Relaxed structures: Ti2Rh

In Ti2Rh, one Ti atom in 18 was replaced by V, Mn or Ta. All runs used one cell of 27 atoms, in which the atoms and the lattice relaxed.

Ti2Rh (I4/mmm), relaxed in HSEsol:
{"group": "I4/mmm", "cell": {"a": 3.004, "c": 9.761}, "sites": [["Rh", "2a", 0, 0, 0], ["Ti", "4e", 0, 0, 0.3381]]}

V substituting for Ti in Ti2Rh (I4/mmm), 1 in 18, relaxed in r2SCAN:
{"group": "I4mm", "cell": {"a": 9.123, "c": 9.784}, "sites": [["Rh", "2a", 0, 0, 0.666], ["Rh", "8c", 0.1652, 0.1652, 0.1686], ["Rh", "8d", 0, 0.3329, 0.6658], ["Ti", "2a", 0, 0, 0.0058], ["Ti", "8c", 0.1659, 0.1659, 0.5034], ["Ti", "8c", 0.1667, 0.1667, 0.8284], ["Ti", "8d", 0, 0.3326, 0.3275], ["Ti", "8d", 0, 0.3335, 0.0043], ["V", "2a", 0, 0, 0.3359]]}

V substituting for Ti in Ti2Rh (I4/mmm), 1 in 18, relaxed in PBEsol:
{"group": "I4mm", "cell": {"a": 9.078, "c": 9.66}, "sites": [["Rh", "2a", 0, 0, 0.666], ["Rh", "8c", 0.1653, 0.1653, 0.1685], ["Rh", "8d", 0, 0.333, 0.6659], ["Ti", "2a", 0, 0, 0.0054], ["Ti", "8c", 0.1658, 0.1658, 0.503], ["Ti", "8c", 0.1667, 0.1667, 0.8288], ["Ti", "8d", 0, 0.3327, 0.328], ["Ti", "8d", 0, 0.3335, 0.004], ["V", "2a", 0, 0, 0.3359]]}

V substituting for Ti in Ti2Rh (I4/mmm), 1 in 18, relaxed in HSE06:
{"group": "I4mm", "cell": {"a": 9.051, "c": 9.843}, "sites": [["Rh", "2a", 0, 0, 0.666], ["Rh", "8c", 0.165, 0.165, 0.1687], ["Rh", "8d", 0, 0.333, 0.6658], ["Ti", "2a", 0, 0, 0.0052], ["Ti", "8c", 0.166, 0.166, 0.5034], ["Ti", "8c", 0.1667, 0.1667, 0.8285], ["Ti", "8d", 0, 0.3327, 0.3275], ["Ti", "8d", 0, 0.3335, 0.0041], ["V", "2a", 0, 0, 0.3368]]}

V substituting for Ti in Ti2Rh (I4/mmm), 1 in 18, relaxed in HSEsol:
{"group": "I4mm", "cell": {"a": 8.985, "c": 9.74}, "sites": [["Rh", "2a", 0, 0, 0.6658], ["Rh", "8c", 0.165, 0.165, 0.1686], ["Rh", "8d", 0, 0.333, 0.6659], ["Ti", "2a", 0, 0, 0.0051], ["Ti", "8c", 0.166, 0.166, 0.5032], ["Ti", "8c", 0.1667, 0.1667, 0.8286], ["Ti", "8d", 0, 0.3327, 0.3277], ["Ti", "8d", 0, 0.3335, 0.004], ["V", "2a", 0, 0, 0.337]]}

Mn substituting for Ti in Ti2Rh (I4/mmm), 1 in 18, spin-polarized, relaxed in r2SCAN:
{"group": "I4mm", "cell": {"a": 9.131, "c": 9.818}, "sites": [["Mn", "2a", 0, 0, 0.332], ["Rh", "2a", 0, 0, 0.6715], ["Rh", "8c", 0.1683, 0.1683, 0.1641], ["Rh", "8d", 0, 0.3326, 0.6666], ["Ti", "2a", 0, 0, 0.0102], ["Ti", "8c", 0.1669, 0.1669, 0.8298], ["Ti", "8c", 0.1672, 0.1672, 0.5059], ["Ti", "8d", 0, 0.332, 0.3263], ["Ti", "8d", 0, 0.3341, 0.0039]]}

Mn substituting for Ti in Ti2Rh (I4/mmm), 1 in 18, spin-polarized, relaxed in PBEsol:
{"group": "I4mm", "cell": {"a": 9.071, "c": 9.659}, "sites": [["Mn", "2a", 0, 0, 0.3432], ["Rh", "2a", 0, 0, 0.6691], ["Rh", "8c", 0.1667, 0.1667, 0.1663], ["Rh", "8d", 0, 0.3324, 0.6656], ["Ti", "2a", 0, 0, 0.0092], ["Ti", "8c", 0.1662, 0.1662, 0.5034], ["Ti", "8c", 0.1669, 0.1669, 0.8296], ["Ti", "8d", 0, 0.3319, 0.3265], ["Ti", "8d", 0, 0.3338, 0.0033]]}

Mn substituting for Ti in Ti2Rh (I4/mmm), 1 in 18, spin-polarized, relaxed in HSE06:
{"group": "I4mm", "cell": {"a": 9.072, "c": 9.893}, "sites": [["Mn", "2a", 0, 0, 0.3301], ["Rh", "2a", 0, 0, 0.6692], ["Rh", "8c", 0.1688, 0.1688, 0.1635], ["Rh", "8d", 0, 0.333, 0.6667], ["Ti", "2a", 0, 0, 0.0091], ["Ti", "8c", 0.1667, 0.1667, 0.8296], ["Ti", "8c", 0.169, 0.169, 0.5073], ["Ti", "8d", 0, 0.333, 0.3271], ["Ti", "8d", 0, 0.3338, 0.0038]]}

Mn substituting for Ti in Ti2Rh (I4/mmm), 1 in 18, spin-polarized, relaxed in HSEsol:
{"group": "I4mm", "cell": {"a": 9.003, "c": 9.786}, "sites": [["Mn", "2a", 0, 0, 0.3314], ["Rh", "2a", 0, 0, 0.6696], ["Rh", "8c", 0.1683, 0.1683, 0.1637], ["Rh", "8d", 0, 0.3328, 0.6665], ["Ti", "2a", 0, 0, 0.0088], ["Ti", "8c", 0.1668, 0.1668, 0.8298], ["Ti", "8c", 0.1686, 0.1686, 0.5069], ["Ti", "8d", 0, 0.3326, 0.3271], ["Ti", "8d", 0, 0.3339, 0.0035]]}

Ta substituting for Ti in Ti2Rh (I4/mmm), 1 in 18, relaxed in r2SCAN:
{"group": "I4mm", "cell": {"a": 9.156, "c": 9.842}, "sites": [["Rh", "2a", 0, 0, 0.6663], ["Rh", "8c", 0.167, 0.167, 0.1664], ["Rh", "8d", 0, 0.3333, 0.6665], ["Ta", "2a", 0, 0, 0.3308], ["Ti", "2a", 0, 0, 0.0033], ["Ti", "8c", 0.1665, 0.1665, 0.8285], ["Ti", "8c", 0.1676, 0.1676, 0.5057], ["Ti", "8d", 0, 0.3337, 0.0043], ["Ti", "8d", 0, 0.334, 0.3285]]}

Ta substituting for Ti in Ti2Rh (I4/mmm), 1 in 18, relaxed in PBEsol:
{"group": "I4mm", "cell": {"a": 9.11, "c": 9.72}, "sites": [["Rh", "2a", 0, 0, 0.6665], ["Rh", "8c", 0.1673, 0.1673, 0.1662], ["Rh", "8d", 0, 0.3333, 0.6666], ["Ta", "2a", 0, 0, 0.3309], ["Ti", "2a", 0, 0, 0.0029], ["Ti", "8c", 0.1665, 0.1665, 0.829], ["Ti", "8c", 0.1675, 0.1675, 0.5054], ["Ti", "8d", 0, 0.3337, 0.0039], ["Ti", "8d", 0, 0.334, 0.3288]]}

Ta substituting for Ti in Ti2Rh (I4/mmm), 1 in 18, relaxed in HSE06:
{"group": "I4mm", "cell": {"a": 9.085, "c": 9.904}, "sites": [["Rh", "2a", 0, 0, 0.6657], ["Rh", "8c", 0.1668, 0.1668, 0.1665], ["Rh", "8d", 0, 0.3333, 0.6664], ["Ta", "2a", 0, 0, 0.3315], ["Ti", "2a", 0, 0, 0.0028], ["Ti", "8c", 0.1664, 0.1664, 0.8285], ["Ti", "8c", 0.1679, 0.1679, 0.5056], ["Ti", "8d", 0, 0.3336, 0.0041], ["Ti", "8d", 0, 0.3343, 0.3287]]}

Ta substituting for Ti in Ti2Rh (I4/mmm), 1 in 18, relaxed in HSEsol:
{"group": "I4mm", "cell": {"a": 9.02, "c": 9.802}, "sites": [["Rh", "2a", 0, 0, 0.6658], ["Rh", "8c", 0.1669, 0.1669, 0.1664], ["Rh", "8d", 0, 0.3333, 0.6665], ["Ta", "2a", 0, 0, 0.3316], ["Ti", "2a", 0, 0, 0.0027], ["Ti", "8c", 0.1664, 0.1664, 0.8287], ["Ti", "8c", 0.168, 0.168, 0.5055], ["Ti", "8d", 0, 0.3336, 0.004], ["Ti", "8d", 0, 0.3343, 0.3289]]}
